Crystal record: Y2AlInO6 (P21/c)

Y2AlInO6 was modelled from ScAlO3 (Pnma) by replacing 50% of the Al by In in an ordered pattern, then replacing Sc by Y.

The DFT code relaxed the cell in r2SCAN, with the DFT code's soft PAW datasets, plane waves to 500 eV, Gaussian smearing of 0.02 eV. That geometry also served for the hybrid HSE06. A copy was also relaxed with PBEsol.

Computing times, on virtual CPUs of a shared Intel Xeon server
Method | k-points | One run
r2SCAN | 4×3×5 | 1.7 min on 2 CPUs
PBEsol | 4×3×5 | 98 s on 1 CPU
r2SCAN+rVV10 | 4×3×5 | 2.2 min on 1 CPU
HSE06 | 2×2×3 | 3 min on 1 CPU
r2SCAN0+SOC | 2×2×3 | 11 min on 4 CPUs
One run is the wall time to compute the 20-atom cell from scratch, at fixed geometry with those k-points, plus any analysis of its bands, orbitals and charges, which differs between methods.

The crystal is monoclinic (P21/c). Its primitive cell in POSCAR format:
Y2AlInO6
1.0
5.6215 0 0
0 7.7123 0.0109
0 0.0069 5.3215
O In Al Y
12 2 2 4
Direct
0.4527 0.2339 0.6179
0.5473 0.7661 0.3821
0.0473 0.7339 0.1179
0.9527 0.2661 0.8821
0.1809 0.5566 0.7085
0.8191 0.4434 0.2915
0.2896 0.4347 0.1761
0.7104 0.5653 0.8239
0.6809 0.9434 0.7915
0.3191 0.0566 0.2085
0.7896 0.0653 0.3239
0.2104 0.9347 0.6761
0 0 0
0.5 0.5 0.5
0.5 0 0.5
0 0.5 0
0.065 0.2513 0.4808
0.935 0.7487 0.5192
0.435 0.7513 0.9808
0.565 0.2487 0.0192

Band gap (eV): r2SCAN gives 4.86, HSE06 gives 5.83, PBEsol gives 4.08
Formation energy (eV/atom): r2SCAN gives −3.212, PBEsol gives −2.991
Volume per atom (Å³): r2SCAN gives 11.54, PBEsol gives 11.46
Mean static permittivity: r2SCAN gives 18.3, PBEsol gives 19.3
Bulk modulus (GPa): PBEsol gives 183
Harmonic-mean electron mass (m_e): r2SCAN gives 0.456, PBEsol gives 0.441

In r2SCAN the gap is nearly direct; the valence edge is mainly O p.

At 0 K, r2SCAN finds no imaginary vibration at the zone centre.